Relaxed structures: Ba2Pt6GaGe

In Ba2Pt6GaGe, one Ba atom in 6 was replaced by K or Rb. All runs used one cell of 30 atoms, in which the atoms and the lattice relaxed.

Ba2Pt6GaGe (R-3m), relaxed in BEEF-vdW (VASP):
{"group": "R-3m", "cell": {"a": 6.822, "c": 16.995}, "sites": [["Ba", "6c", 0, 0, 0.2887], ["Ga", "3a", 0, 0, 0], ["Ge", "3b", 0, 0, 0.5], ["Pt", "18h", 0.0642, 0.5321, 0.7851]]}

Ba2Pt6GaGe (R-3m), relaxed in HSE06 (our DFT code):
{"group": "R-3m", "cell": {"a": 6.734, "c": 16.702}, "sites": [["Ba", "6c", 0, 0, 0.2901], ["Ga", "3a", 0, 0, 0], ["Ge", "3b", 0, 0, 0.5], ["Pt", "18h", 0.066, 0.533, 0.7869]]}

K substituting for Ba in Ba2Pt6GaGe (R-3m), 1 in 6, relaxed in r2SCAN (our DFT code):
30
Lattice="3.3643 5.8271 0 6.7285 0 0 0 0 -16.6574" pbc="T T T"
Ga 0 0 -16.641
Ba 3.364 1.942 -15.951
Pt 6.729 1.54 -14.619
Pt 4.698 5.057 -14.619
Pt 8.759 5.057 -14.619
Ge 6.729 3.885 -13.904
Pt 3.364 0.39 -13.128
Pt 2.02 2.718 -13.128
Pt 4.709 2.718 -13.128
K 0 0 -11.734
Ga 3.364 1.942 -11.11
Ba 6.729 3.885 -10.476
Pt 2.028 1.171 -9.078
Pt 4.701 1.171 -9.078
Pt 3.364 3.486 -9.078
Ge 0 0 -8.384
Pt 6.729 2.331 -7.569
Pt 5.383 4.661 -7.569
Pt 8.074 4.661 -7.569
Ba 3.364 1.942 -6.244
Ga 6.729 3.885 -5.559
Ba 0 0 -4.887
Pt 5.383 3.108 -3.547
Pt 8.075 3.108 -3.547
Pt 6.729 5.439 -3.547
Ge 3.364 1.942 -2.765
Pt 1.342 0.775 -2.01
Pt 5.387 0.775 -2.01
Pt 3.364 4.278 -2.01
Ba 6.729 3.885 -0.677

K substituting for Ba in Ba2Pt6GaGe (R-3m), 1 in 6, relaxed in PBEsol (our DFT code):
30
Lattice="3.352 5.8058 0 6.704 0 0 0 0 -16.4825" pbc="T T T"
Ga 0 0 -16.472
Ba 3.352 1.935 -15.791
Pt 6.704 1.53 -14.458
Pt 4.677 5.041 -14.458
Pt 8.731 5.041 -14.458
Ge 6.704 3.871 -13.76
Pt 3.352 0.394 -13.008
Pt 2.017 2.706 -13.008
Pt 4.687 2.706 -13.008
K 0 0 -11.598
Ga 3.352 1.935 -10.993
Ba 6.704 3.871 -10.364
Pt 2.026 1.169 -8.963
Pt 4.678 1.169 -8.963
Pt 3.352 3.467 -8.963
Ge 0 0 -8.296
Pt 6.704 2.328 -7.501
Pt 5.368 4.642 -7.501
Pt 8.04 4.642 -7.501
Ba 3.352 1.935 -6.166
Ga 6.704 3.871 -5.499
Ba 0 0 -4.846
Pt 5.368 3.099 -3.494
Pt 8.04 3.099 -3.494
Pt 6.704 5.414 -3.494
Ge 3.352 1.935 -2.735
Pt 1.332 0.769 -2.009
Pt 5.372 0.769 -2.009
Pt 3.352 4.268 -2.009
Ba 6.704 3.871 -0.664

K substituting for Ba in Ba2Pt6GaGe (R-3m), 1 in 6, relaxed in BEEF-vdW (VASP):
30
Lattice="3.4113 5.9085 0 6.8226 0 0 0 0 -16.9558" pbc="T T T"
Ga 0 0 -16.943
Ba 3.411 1.97 -16.204
Pt 6.823 1.574 -14.915
Pt 4.775 5.121 -14.915
Pt 8.871 5.121 -14.915
Ge 6.823 3.939 -14.154
Pt 3.411 0.386 -13.348
Pt 2.04 2.761 -13.348
Pt 4.782 2.761 -13.348
K 0 0 -11.964
Ga 3.411 1.97 -11.312
Ba 6.823 3.939 -10.615
Pt 2.047 1.182 -9.262
Pt 4.775 1.182 -9.262
Pt 3.411 3.544 -9.262
Ge 0 0 -8.512
Pt 6.823 2.353 -7.678
Pt 5.449 4.732 -7.678
Pt 8.196 4.732 -7.678
Ba 3.411 1.97 -6.396
Ga 6.823 3.939 -5.659
Ba 0 0 -4.915
Pt 5.446 3.144 -3.643
Pt 8.199 3.144 -3.643
Pt 6.823 5.529 -3.643
Ge 3.411 1.97 -2.818
Pt 1.373 0.793 -2.015
Pt 5.45 0.793 -2.015
Pt 3.411 4.323 -2.015
Ba 6.823 3.939 -0.738

K substituting for Ba in Ba2Pt6GaGe (R-3m), 1 in 6, relaxed in HSE06 (our DFT code):
30
Lattice="3.3649 5.8283 0 6.7299 0 0 0 0 -16.6675" pbc="T T T"
Ga 0 0 -16.654
Ba 3.365 1.943 -15.937
Pt 6.73 1.543 -14.633
Pt 4.701 5.057 -14.633
Pt 8.758 5.057 -14.633
Ge 6.73 3.886 -13.914
Pt 3.365 0.388 -13.14
Pt 2.019 2.72 -13.14
Pt 4.711 2.72 -13.14
K 0 0 -11.746
Ga 3.365 1.943 -11.118
Ba 6.73 3.886 -10.461
Pt 2.026 1.17 -9.081
Pt 4.704 1.17 -9.081
Pt 3.365 3.489 -9.081
Ge 0 0 -8.377
Pt 6.73 2.33 -7.574
Pt 5.383 4.663 -7.574
Pt 8.077 4.663 -7.574
Ba 3.365 1.943 -6.271
Ga 6.73 3.886 -5.562
Ba 0 0 -4.866
Pt 5.382 3.107 -3.548
Pt 8.078 3.107 -3.548
Pt 6.73 5.442 -3.548
Ge 3.365 1.943 -2.766
Pt 1.344 0.776 -2.015
Pt 5.386 0.776 -2.015
Pt 3.365 4.277 -2.015
Ba 6.73 3.886 -0.698

Rb substituting for Ba in Ba2Pt6GaGe (R-3m), 1 in 6, relaxed in r2SCAN (our DFT code):
30
Lattice="3.3656 5.8294 0 6.7313 0 0 0 0 -16.7084" pbc="T T T"
Ba 3.366 1.943 -16.012
Pt 6.731 1.546 -14.692
Pt 4.705 5.056 -14.692
Pt 8.758 5.056 -14.692
Ge 6.731 3.886 -13.944
Pt 3.366 0.394 -13.182
Pt 2.024 2.718 -13.182
Pt 4.707 2.718 -13.182
Rb 0 0 -11.75
Ga 3.366 1.943 -11.142
Ba 6.731 3.886 -10.495
Pt 2.03 1.172 -9.09
Pt 4.701 1.172 -9.09
Pt 3.366 3.485 -9.09
Ge 0 0 -8.366
Pt 6.731 2.334 -7.585
Pt 5.387 4.662 -7.585
Pt 8.076 4.662 -7.585
Ba 3.366 1.943 -6.258
Ga 6.731 3.886 -5.571
Ba 0 0 -4.889
Pt 5.385 3.109 -3.558
Pt 8.077 3.109 -3.558
Pt 6.731 5.44 -3.558
Ge 3.366 1.943 -2.777
Pt 1.343 0.775 -2.022
Pt 5.388 0.775 -2.022
Pt 3.366 4.279 -2.022
Ba 6.731 3.886 -0.678
Ga 0 0 0.001

Rb substituting for Ba in Ba2Pt6GaGe (R-3m), 1 in 6, relaxed in PBEsol (our DFT code):
30
Lattice="3.3527 5.8071 0 6.7055 0 0 0 0 -16.5292" pbc="T T T"
Ba 3.353 1.936 -15.849
Pt 6.705 1.535 -14.523
Pt 4.683 5.039 -14.523
Pt 8.728 5.039 -14.523
Ge 6.706 3.871 -13.794
Pt 3.353 0.398 -13.058
Pt 2.021 2.705 -13.058
Pt 4.685 2.705 -13.058
Rb 0 0 -11.613
Ga 3.353 1.936 -11.022
Ba 6.706 3.871 -10.381
Pt 2.027 1.17 -8.976
Pt 4.678 1.17 -8.976
Pt 3.353 3.466 -8.976
Ge 0 0 -8.279
Pt 6.705 2.33 -7.516
Pt 5.37 4.642 -7.516
Pt 8.041 4.642 -7.516
Ba 3.353 1.936 -6.181
Ga 6.706 3.871 -5.51
Ba 0 0 -4.845
Pt 5.37 3.1 -3.504
Pt 8.041 3.1 -3.504
Pt 6.705 5.414 -3.504
Ge 3.353 1.936 -2.748
Pt 1.333 0.77 -2.019
Pt 5.373 0.77 -2.019
Pt 3.353 4.268 -2.019
Ba 6.706 3.871 -0.664
Ga 0 0 -0.002

Rb substituting for Ba in Ba2Pt6GaGe (R-3m), 1 in 6, relaxed in BEEF-vdW (VASP):
30
Lattice="3.413 5.9114 0 6.826 0 0 0 0 -16.9994" pbc="T T T"
Ba 3.413 1.97 -16.257
Pt 6.826 1.581 -14.98
Pt 4.782 5.121 -14.98
Pt 8.87 5.121 -14.98
Ge 6.826 3.941 -14.186
Pt 3.413 0.39 -13.394
Pt 2.045 2.761 -13.394
Pt 4.781 2.761 -13.394
Rb 0 0 -11.981
Ga 3.413 1.97 -11.337
Ba 6.826 3.941 -10.626
Pt 2.051 1.184 -9.269
Pt 4.775 1.184 -9.269
Pt 3.413 3.543 -9.269
Ge 0 0 -8.501
Pt 6.826 2.355 -7.691
Pt 5.453 4.734 -7.691
Pt 8.199 4.734 -7.691
Ba 3.413 1.97 -6.404
Ga 6.826 3.941 -5.669
Ba 0 0 -4.919
Pt 5.449 3.146 -3.652
Pt 8.203 3.146 -3.652
Pt 6.826 5.531 -3.652
Ge 3.413 1.97 -2.828
Pt 1.374 0.793 -2.028
Pt 5.452 0.793 -2.028
Pt 3.413 4.325 -2.028
Ba 6.826 3.941 -0.74
Ga 0 0 -0.002

Rb substituting for Ba in Ba2Pt6GaGe (R-3m), 1 in 6, relaxed in HSE06 (our DFT code):
30
Lattice="3.3664 5.8307 0 6.7328 0 0 0 0 -16.7112" pbc="T T T"
Ba 3.366 1.944 -15.991
Pt 6.733 1.549 -14.697
Pt 4.708 5.056 -14.697
Pt 8.758 5.056 -14.697
Ge 6.733 3.887 -13.949
Pt 3.366 0.392 -13.187
Pt 2.022 2.72 -13.187
Pt 4.71 2.72 -13.187
Rb 0 0 -11.758
Ga 3.366 1.944 -11.145
Ba 6.733 3.887 -10.475
Pt 2.029 1.171 -9.09
Pt 4.704 1.171 -9.09
Pt 3.366 3.488 -9.09
Ge 0 0 -8.362
Pt 6.733 2.333 -7.587
Pt 5.387 4.664 -7.587
Pt 8.079 4.664 -7.587
Ba 3.366 1.944 -6.283
Ga 6.733 3.887 -5.572
Ba 0 0 -4.866
Pt 5.385 3.109 -3.558
Pt 8.081 3.109 -3.558
Pt 6.733 5.444 -3.558
Ge 3.366 1.944 -2.777
Pt 1.345 0.776 -2.025
Pt 5.388 0.776 -2.025
Pt 3.366 4.278 -2.025
Ba 6.733 3.887 -0.7
Ga 0 0 0
